Zr3Te2S (R32)

Zr3Te2S was built from ZrTe (P-6m2) by replacing 33.3% of the Te by S in an ordered pattern.

How was it computed?
We optimised the atoms and lattice with plane-wave PBE, keeping the symmetry. For comparison we relaxed it with the machine-learned potential PET-MAD-S 1.6 and r2SCAN.

Computing times, on virtual CPUs of a shared Intel Xeon (Granite Rapids) server
Method | k-points | One run
PBE | 7×7×7 | 60 s on 1 CPU
r2SCAN | 7×7×7 | 44 s on 1 CPU
HSE06 | 4×4×4 | 2.2 min on 2 CPUs
PET-MAD-S 1.6 | n/a | under 1 s on 1 CPU
One run is the wall time to compute the 6-atom cell from scratch, at fixed geometry with those k-points, plus any analysis of its bands, orbitals and charges, which differs between methods.

The formation energy's elemental references include the S8 molecule.

Where are the atoms?
data_Zr3Te2S
_symmetry_space_group_name_H-M 'R32'
_symmetry_Int_Tables_number 155
_cell_length_a 6.402
_cell_length_b 6.402
_cell_length_c 11.274
_cell_angle_alpha 90
_cell_angle_beta 90
_cell_angle_gamma 120
loop_
_atom_site_label
_atom_site_fract_x
_atom_site_fract_y
_atom_site_fract_z
Zr1 0 0.6454 0.5
S1 0 0 0
Te1 0 0 0.3415

Zr has 2 S at 2.80 and 4 Te at 2.86 to 2.89 Å.

What is known of its stability?
At 0 K, PBE finds no imaginary vibration at the zone centre. Its PBE energy of mixing from ZrTe and ZrS in the P-6m2 structure is +113 meV/atom.

What does the calculation predict?
Formation energy (eV/atom): PBE gives −1.049, PET-MAD-S 1.6 gives −1.234, r2SCAN gives −1.209
Volume per atom (Å³): PBE gives 22.23, PET-MAD-S 1.6 gives 22.23, r2SCAN gives 22.24
Bulk modulus (GPa): PBE gives 104, PET-MAD-S 1.6 gives 104, r2SCAN gives 109
Shear modulus (GPa): PBE gives 60, PET-MAD-S 1.6 gives 66, r2SCAN gives 63

It has no band gap in PBE.